Computed properties of ZrRu6Si6 (P6/mmm)

This crystal was built from ZrCo6Si6 (P6/mmm; itself made from HfCo6Ge6 by substitution) by replacing Co by Ru.

Structure relaxed by r2SCAN in the program VASP. Relaxed separately: PBEsol (GPAW) and the machine-learned potential MACE-MPA-0.

Computing times, on virtual CPUs of a shared Intel Xeon server
Method | k-points | One run
r2SCAN (VASP) | 7×7×4 | not given
PBEsol (GPAW) | 7×7×4 | 2.8 min on 8 CPUs
TPSS (VASP) | 7×7×4 | not given
MACE-MPA-0 | n/a | under 1 s on 1 CPU
One run is the wall time to compute the 13-atom cell from scratch, at fixed geometry with those k-points, plus any analysis of its bands, orbitals and charges, which differs between methods.

A machine-learned potential finds that this structure, once disturbed, distorts and gains at least 110 meV per atom. r2SCAN tends to overstate a metal's moments. The density of states is a broadened average over interpolated bands, and can be 20% or more from the value at the Fermi level itself. The spins were started parallel, and another order may lie lower.

{"space_group": "P6/mmm (No. 191)", "abc_angstrom": [5.349, 5.349, 7.566], "angles": [90, 90, 120], "sites": [["Si", "2c", 0.3333, 0.6667, 0], ["Si", "2d", 0.3333, 0.6667, 0.5], ["Si", "2e", 0, 0, 0.3449], ["Ru", "6i", 0, 0.5, 0.2507], ["Zr", "1a", 0, 0, 0]]}

At 0 K, MACE-MPA-0 finds it unstable, with imaginary vibration at the zone centre (down to 174i cm⁻¹).

Formation energy (eV/atom): r2SCAN gives −0.441, PBEsol gives −0.474, MACE-MPA-0 gives −0.430
Spin moment per atom (μB): r2SCAN gives 0.16, PBEsol gives 0.04
Volume per atom (Å³): r2SCAN gives 14.42, PBEsol gives 14.24, MACE-MPA-0 gives 14.42
Density of states within 0.4 eV of E_F (states/eV per atom): r2SCAN gives 0.71, PBEsol gives 0.87

It has no band gap in r2SCAN, and the states at the Fermi level are mainly Ru d. With 10×10×6 k-points in place of 7×7×4, r2SCAN gives a spin moment per atom of 0.19 μB. BLYP in the program VASP disagrees on the formation energy, giving −0.257 eV/atom.